Relaxed structures: VPdNi4

In VPdNi4, one Pd atom in 4 was replaced by Co, Zn or Au. All runs used one cell of 24 atoms, in which the atoms and the lattice relaxed.

VPdNi4 (F-43m), relaxed in PBEsol (our DFT code):
{"group": "F-43m", "cell": {"a": 6.506}, "sites": [["Ni", "16e", 0.1251, 0.1251, 0.3749], ["Pd", "4d", 0.25, 0.25, 0.75], ["V", "4a", 0, 0, 0]]}

VPdNi4 (F-43m), relaxed in vdW-DF3-opt2 (Quantum ESPRESSO):
{"group": "F-43m", "cell": {"a": 6.54}, "sites": [["Ni", "16e", 0.1252, 0.1252, 0.3748], ["Pd", "4d", 0.25, 0.25, 0.75], ["V", "4a", 0, 0, 0]]}

VPdNi4 (F-43m), relaxed in HSE06 (our DFT code):
{"group": "F-43m", "cell": {"a": 6.513}, "sites": [["Ni", "16e", 0.1253, 0.1253, 0.3747], ["Pd", "4d", 0.25, 0.25, 0.75], ["V", "4a", 0, 0, 0]]}

VPdNi4 (F-43m), relaxed in HISS (our DFT code):
{"group": "F-43m", "cell": {"a": 6.483}, "sites": [["Ni", "16e", 0.1253, 0.1253, 0.3747], ["Pd", "4d", 0.25, 0.25, 0.75], ["V", "4a", 0, 0, 0]]}

Co substituting for Pd in VPdNi4 (F-43m), 1 in 4, spin-polarized, relaxed in PBEsol (our DFT code):
{"group": "P-43m", "cell": {"a": 6.484}, "sites": [["Co", "1b", 0.5, 0.5, 0.5], ["Ni", "4e", 0.1251, 0.1251, 0.1251], ["Ni", "12i", 0.1276, 0.3763, 0.3763], ["Pd", "3d", 0, 0, 0.5], ["V", "4e", 0.2554, 0.2554, 0.7446]]}

Co substituting for Pd in VPdNi4 (F-43m), 1 in 4, spin-polarized, relaxed in r2SCAN (our DFT code) (doubtful):
{"group": "P-43m", "cell": {"a": 6.521}, "sites": [["Co", "1b", 0.5, 0.5, 0.5], ["Ni", "4e", 0.1253, 0.1253, 0.1253], ["Ni", "12i", 0.1277, 0.3764, 0.3764], ["Pd", "3d", 0, 0, 0.5], ["V", "4e", 0.2534, 0.2534, 0.7466]]}

Zn substituting for Pd in VPdNi4 (F-43m), 1 in 4, relaxed in PBEsol (our DFT code):
{"group": "P-43m", "cell": {"a": 6.504}, "sites": [["Ni", "4e", 0.1252, 0.1252, 0.1252], ["Ni", "12i", 0.1269, 0.3763, 0.3763], ["Pd", "3d", 0, 0, 0.5], ["V", "4e", 0.244, 0.244, 0.756], ["Zn", "1b", 0.5, 0.5, 0.5]]}

Zn substituting for Pd in VPdNi4 (F-43m), 1 in 4, relaxed in r2SCAN (our DFT code):
{"group": "P-43m", "cell": {"a": 6.523}, "sites": [["Ni", "4e", 0.1253, 0.1253, 0.1253], ["Ni", "12i", 0.1273, 0.3765, 0.3765], ["Pd", "3d", 0, 0, 0.5], ["V", "4e", 0.2442, 0.2442, 0.7558], ["Zn", "1b", 0.5, 0.5, 0.5]]}

Zn substituting for Pd in VPdNi4 (F-43m), 1 in 4, relaxed in HSE06 (our DFT code):
{"group": "P-43m", "cell": {"a": 6.515}, "sites": [["Ni", "4e", 0.1253, 0.1253, 0.1253], ["Ni", "12i", 0.1278, 0.3771, 0.3771], ["Pd", "3d", 0, 0, 0.5], ["V", "4e", 0.2403, 0.2403, 0.7597], ["Zn", "1b", 0.5, 0.5, 0.5]]}

Zn substituting for Pd in VPdNi4 (F-43m), 1 in 4, relaxed in HISS (our DFT code):
{"group": "P-43m", "cell": {"a": 6.484}, "sites": [["Ni", "4e", 0.1254, 0.1254, 0.1254], ["Ni", "12i", 0.1284, 0.3776, 0.3776], ["Pd", "3d", 0, 0, 0.5], ["V", "4e", 0.2394, 0.2394, 0.7606], ["Zn", "1b", 0.5, 0.5, 0.5]]}

Au substituting for Pd in VPdNi4 (F-43m), 1 in 4, relaxed in PBEsol (our DFT code):
{"group": "P-43m", "cell": {"a": 6.521}, "sites": [["Au", "1b", 0.5, 0.5, 0.5], ["Ni", "4e", 0.1247, 0.1247, 0.1247], ["Ni", "12i", 0.1237, 0.3746, 0.3746], ["Pd", "3d", 0, 0, 0.5], ["V", "4e", 0.2458, 0.2458, 0.7542]]}

Au substituting for Pd in VPdNi4 (F-43m), 1 in 4, relaxed in vdW-DF3-opt2 (Quantum ESPRESSO):
{"group": "P-43m", "cell": {"a": 6.555}, "sites": [["Au", "1b", 0.5, 0.5, 0.5], ["Ni", "4e", 0.1247, 0.1247, 0.1247], ["Ni", "12i", 0.1237, 0.3747, 0.3747], ["Pd", "3d", 0, 0, 0.5], ["V", "4e", 0.2457, 0.2457, 0.7543]]}

Au substituting for Pd in VPdNi4 (F-43m), 1 in 4, relaxed in r2SCAN (our DFT code):
{"group": "P-43m", "cell": {"a": 6.541}, "sites": [["Au", "1b", 0.5, 0.5, 0.5], ["Ni", "4e", 0.1247, 0.1247, 0.1247], ["Ni", "12i", 0.1237, 0.3747, 0.3747], ["Pd", "3d", 0, 0, 0.5], ["V", "4e", 0.2457, 0.2457, 0.7543]]}

Au substituting for Pd in VPdNi4 (F-43m), 1 in 4, relaxed in HSE06 (our DFT code):
{"group": "P-43m", "cell": {"a": 6.53}, "sites": [["Au", "1b", 0.5, 0.5, 0.5], ["Ni", "4e", 0.1247, 0.1247, 0.1247], ["Ni", "12i", 0.124, 0.3751, 0.3751], ["Pd", "3d", 0, 0, 0.5], ["V", "4e", 0.2434, 0.2434, 0.7565]]}

Au substituting for Pd in VPdNi4 (F-43m), 1 in 4, relaxed in HISS (our DFT code):
{"group": "P-43m", "cell": {"a": 6.499}, "sites": [["Au", "1b", 0.5, 0.5, 0.5], ["Ni", "4e", 0.1248, 0.1248, 0.1248], ["Ni", "12i", 0.1242, 0.3753, 0.3753], ["Pd", "3d", 0, 0, 0.5], ["V", "4e", 0.2427, 0.2427, 0.7573]]}
